Relaxed structures: FeCuGa2

A uniaxial stress strained FeCuGa2 along [001]. Positive strain is tensile. The atoms and the rest of the lattice relaxed, so that the only stress is the imposed one.

FeCuGa2 (P4/mmm), spin-polarized, relaxed in PBEsol (VASP):
{"group": "P4/mmm", "cell": {"a": 3.937, "c": 3.21}, "sites": [["Cu", "1c", 0.5, 0.5, 0], ["Fe", "1a", 0, 0, 0], ["Ga", "2e", 0, 0.5, 0.5]]}

FeCuGa2 (P4/mmm), spin-polarized, relaxed in BEEF-vdW (VASP):
{"group": "P4/mmm", "cell": {"a": 4.015, "c": 3.298}, "sites": [["Cu", "1c", 0.5, 0.5, 0], ["Fe", "1a", 0, 0, 0], ["Ga", "2e", 0, 0.5, 0.5]]}

FeCuGa2 (P4/mmm), spin-polarized, relaxed in LDA (GPAW) (doubtful):
{"group": "P4/mmm", "cell": {"a": 4.053, "c": 2.906}, "sites": [["Cu", "1c", 0.5, 0.5, 0], ["Fe", "1a", 0, 0, 0], ["Ga", "2e", 0, 0.5, 0.5]]}

FeCuGa2 (P4/mmm), -2.4% uniaxial strain along [001], spin-polarized, relaxed in PBEsol (VASP):
{"group": "P4/mmm", "cell": {"a": 3.977, "c": 3.133}, "sites": [["Cu", "1c", 0.5, 0.5, 0], ["Fe", "1a", 0, 0, 0], ["Ga", "2e", 0, 0.5, 0.5]]}

FeCuGa2 (P4/mmm), -2.4% uniaxial strain along [001], spin-polarized, relaxed in LDA (GPAW) (doubtful):
{"group": "P4/mmm", "cell": {"a": 4.092, "c": 2.836}, "sites": [["Cu", "1c", 0.5, 0.5, 0], ["Fe", "1a", 0, 0, 0], ["Ga", "2e", 0, 0.5, 0.5]]}

FeCuGa2 (P4/mmm), -1.2% uniaxial strain along [001], spin-polarized, relaxed in PBEsol (VASP):
{"group": "P4/mmm", "cell": {"a": 3.957, "c": 3.172}, "sites": [["Cu", "1c", 0.5, 0.5, 0], ["Fe", "1a", 0, 0, 0], ["Ga", "2e", 0, 0.5, 0.5]]}

FeCuGa2 (P4/mmm), -1.2% uniaxial strain along [001], spin-polarized, relaxed in LDA (GPAW) (doubtful):
{"group": "P4/mmm", "cell": {"a": 4.072, "c": 2.871}, "sites": [["Cu", "1c", 0.5, 0.5, 0], ["Fe", "1a", 0, 0, 0], ["Ga", "2e", 0, 0.5, 0.5]]}

FeCuGa2 (P4/mmm), +1.2% uniaxial strain along [001], spin-polarized, relaxed in PBEsol (VASP):
{"group": "P4/mmm", "cell": {"a": 3.918, "c": 3.249}, "sites": [["Cu", "1c", 0.5, 0.5, 0], ["Fe", "1a", 0, 0, 0], ["Ga", "2e", 0, 0.5, 0.5]]}

FeCuGa2 (P4/mmm), +1.2% uniaxial strain along [001], spin-polarized, relaxed in LDA (GPAW) (doubtful):
{"group": "P4/mmm", "cell": {"a": 4.033, "c": 2.941}, "sites": [["Cu", "1c", 0.5, 0.5, 0], ["Fe", "1a", 0, 0, 0], ["Ga", "2e", 0, 0.5, 0.5]]}

FeCuGa2 (P4/mmm), +2.4% uniaxial strain along [001], spin-polarized, relaxed in PBEsol (VASP):
{"group": "P4/mmm", "cell": {"a": 3.9, "c": 3.287}, "sites": [["Cu", "1c", 0.5, 0.5, 0], ["Fe", "1a", 0, 0, 0], ["Ga", "2e", 0, 0.5, 0.5]]}

FeCuGa2 (P4/mmm), +2.4% uniaxial strain along [001], spin-polarized, relaxed in BEEF-vdW (VASP):
{"group": "P4/mmm", "cell": {"a": 3.978, "c": 3.377}, "sites": [["Cu", "1c", 0.5, 0.5, 0], ["Fe", "1a", 0, 0, 0], ["Ga", "2e", 0, 0.5, 0.5]]}

FeCuGa2 (P4/mmm), +2.4% uniaxial strain along [001], spin-polarized, relaxed in LDA (GPAW) (doubtful):
{"group": "P4/mmm", "cell": {"a": 4.012, "c": 2.976}, "sites": [["Cu", "1c", 0.5, 0.5, 0], ["Fe", "1a", 0, 0, 0], ["Ga", "2e", 0, 0.5, 0.5]]}

FeCuGa2 (P4/mmm), +2.4% uniaxial strain along [001], spin-polarized, relaxed in r2SCAN (GPAW) (doubtful):
{"group": "P4/mmm", "cell": {"a": 3.809, "c": 3.643}, "sites": [["Cu", "1c", 0.5, 0.5, 0], ["Fe", "1a", 0, 0, 0], ["Ga", "2e", 0, 0.5, 0.5]]}

FeCuGa2 (P4/mmm), +2.4% uniaxial strain along [001], other dimensions held, spin-polarized, relaxed in PBEsol (VASP):
{"group": "P4/mmm", "cell": {"a": 3.937, "c": 3.287}, "sites": [["Cu", "1c", 0.5, 0.5, 0], ["Fe", "1a", 0, 0, 0], ["Ga", "2e", 0, 0.5, 0.5]]}

FeCuGa2 (P4/mmm), +2.4% uniaxial strain along [001], other dimensions held, spin-polarized, relaxed in LDA (GPAW) (doubtful):
{"group": "P4/mmm", "cell": {"a": 4.051, "c": 2.976}, "sites": [["Cu", "1c", 0.5, 0.5, 0], ["Fe", "1a", 0, 0, 0], ["Ga", "2e", 0, 0.5, 0.5]]}
